Computed properties of ScCu3GaO6 (R3m)

This crystal was built from ScZn3GaO6 (R3m; itself made from Zn3InGaO6 by substitution) by replacing Zn by Cu.

Method
PBEsol: plane-wave DFT (VASP), gave the structure
MACE-MPA-0: machine-learned potential, relaxed for itself

Computing times, on virtual CPUs of a shared server
Method | k-points | One run
PBEsol (VASP) | 11×11×11 | 7.6 min on 16 CPUs
MACE-MPA-0 | n/a | under 1 s on 1 CPU
One run is the wall time to compute the 11-atom cell from scratch, at fixed geometry with those k-points, plus any analysis of its bands, orbitals and charges, which differs between methods.

The density of states is a broadened average over interpolated bands, and can be 20% or more from the value at the Fermi level itself. PBEsol often misses the gap of magnetic compounds like this one. The spins were started parallel, and another order may lie lower.

Properties
Property | Method and value
Formation energy (eV/atom) | PBEsol gives −1.483, MACE-MPA-0 gives −1.551
Spin moment per atom (μB) | PBEsol gives 0.15
Volume per atom (Å³) | PBEsol gives 11.20, MACE-MPA-0 gives 11.66
Bulk modulus (GPa) | MACE-MPA-0 gives 147
Density of states within 0.4 eV of E_F (states/eV per atom) | PBEsol gives 0.67

It has no band gap in PBEsol, and the states at the Fermi level are mainly Cu d and O p.

Stability
At 0 K, MACE-MPA-0 finds no imaginary vibration in a supercell of 44 atoms.

Structure
The crystal is trigonal (R3m). Its primitive cell in extended XYZ format, in Å:
11
Lattice="-3.2473 0 0 1.6237 -2.8123 0 1.6237 0.9374 13.4954" pbc="T T T"
O 0 0 3.504
O 0 -1.875 9.897
O 0 -1.875 5.927
O 0 0 7.839
O 0 0 12.482
O 0 -1.875 1.004
Sc 0 -1.875 13.478
Cu 0 -1.875 2.935
Cu 0 0 10.523
Cu 0 0 5.436
Ga 0 -1.875 7.946